Ca3HfTi2Ir3Ga3 (Imm2)

This crystal was built from MgTiIrGa (F-43m) by replacing Mg by Ca, then replacing 33.3% of the Ti by Hf in an ordered pattern.

Our DFT code relaxed the cell in HSE06, with our DFT code's soft PAW datasets, plane waves to 420 eV, Gaussian smearing of 0.02 eV, and energies, forces and stresses corrected to twice the k-points along each axis by r2SCAN's change. A copy was also relaxed with r2SCAN (our DFT code), r2SCAN+SOC (our DFT code) and the machine-learned potential PET-OMat-S+D3(BJ).

Computing times, on virtual CPUs of a shared AMD EPYC server
Method | k-points | One run
HSE06 (our DFT code) | 4×4×4 | 2 min on 2 CPUs
r2SCAN (our DFT code) | 6×6×6 | 2.5 min on 1 CPU
TM (VASP) | 6×6×6 | not given
r2SCAN+SOC (our DFT code) | 6×6×6 | 3.1 min on 2 CPUs
DD-PBE0 (our DFT code) | 3×3×3 | 59 s on 2 CPUs
PET-OMat-S+D3(BJ) | n/a | under 1 s on 1 CPU
One run is the wall time to compute the 12-atom cell from scratch, at fixed geometry with those k-points, plus any analysis of its bands, orbitals and charges, which differs between methods. One run of DD-PBE0 (our DFT code) leaves out the run for its permittivity. Semilocal runs correct the energies, forces and stresses of HSE06 (our DFT code) for a coarse k-mesh, and a single run's time leaves them out.

The HSE06 k-mesh is coarse, which can put its gap about 0.05 eV off.

The crystal is orthorhombic (Imm2). Its primitive cell in POSCAR format:
Ca3HfTi2Ir3Ga3
1.0
3.238 3.238 0
0 0 6.4735
3.2238 -6.4618 -3.2367
Ca Hf Ti Ga Ir
3 1 2 3 3
Direct
0 0.0149 0
0.3277 0.3203 0.6554
0.6723 0.6649 0.3446
0.5 0.7485 0
0.8323 0.0847 0.6647
0.1677 0.42 0.3353
0.5 0.2558 0
0.8376 0.5834 0.6752
0.1624 0.9083 0.3248
0 0.4947 0
0.3314 0.8337 0.6628
0.6686 0.1709 0.3372

Property | HSE06 | r2SCAN | r2SCAN+SOC | PET-OMat-S+D3(BJ)
Band gap (eV) | 1.30 | 0.89 | 0.80 | n/a
Formation energy (eV/atom) | −0.497 | −0.499 | −0.496 | −0.465
Volume per atom (Å³) | 16.92 | 16.95 | 16.95 | 16.59
Bulk modulus (GPa) | 135 | 132 | n/a | 131
Harmonic-mean hole mass (m_e) | 0.77 | 0.79 | n/a | n/a
Shear modulus (GPa) | 54 | 52 | n/a | 50
Debye temperature from elasticity (K) | 308 | 301 | n/a | 296

In HSE06 the gap is indirect.

At 0 K, PBEsol in our DFT code finds no imaginary vibration at the zone centre.